Relaxed structures: InS

One point defect at a time was put into InS: S vacancy (site 1 of 2); In vacancy (site 1 of 2); In vacancy (site 2 of 2). The perfect cell has 28 atoms. Its lattice was held, and the atoms relaxed.

A neutral In vacancy (site 1 of 2) in InS (R3m), 28-atom cell, spin-polarized, relaxed in PBE+D3(BJ) (VASP):
{"group": "R3", "cell": {"a": 10.265, "c": 24.105}, "sites": [["In", "3a", 0, 0, 0.9323], ["In", "9b", 0.0422, 0.8039, 0.6689], ["In", "9b", 0.0626, 0.8, 0.7846], ["In", "9b", 0.1322, 0.4179, 0.1193], ["In", "9b", 0.1466, 0.4296, 0.0025], ["S", "3a", 0, 0, 0.6209], ["S", "3a", 0, 0, 0.8245], ["S", "9b", 0.0451, 0.8097, 0.4977], ["S", "9b", 0.0483, 0.8118, 0.2846], ["S", "9b", 0.1267, 0.4074, 0.6138], ["S", "9b", 0.155, 0.4471, 0.8292]]}

A neutral In vacancy (site 2 of 2) in InS (R3m), 28-atom cell, relaxed in PBE+D3(BJ) (VASP):
27
Lattice="5.8195 -1.12 -8.0349 -1.9398 5.5998 -8.0349 3.8796 4.4798 8.0349" pbc="T T T"
In 3.502 4.709 -13.761
S 2.153 3.177 -9.254
S 5.84 3.217 -9.255
S 3.992 6.754 -9.27
In 2.001 5.529 -8.266
In 5.957 5.542 -8.238
In 4.022 2.188 -7.83
In 1.846 5.596 -5.448
In 5.635 5.639 -5.426
In 3.764 2.38 -5.063
S -0.266 6.743 -4.561
S 7.621 6.964 -4.556
S 3.772 0.051 -4.062
S 5.82 3.488 -4.08
S 3.719 6.677 -4.081
S 1.755 3.475 -4.036
S 4.154 4.394 -1.21
S 2.046 7.82 -1.195
S 1.916 0.979 -1.103
In 2.091 3.248 -0.218
In 3.942 6.687 -0.156
S 8.371 4.096 -0.019
In 5.924 3.237 0.203
In 1.861 3.523 2.587
In 3.837 6.764 2.644
In 5.605 3.408 2.971
S 3.666 4.609 4.018
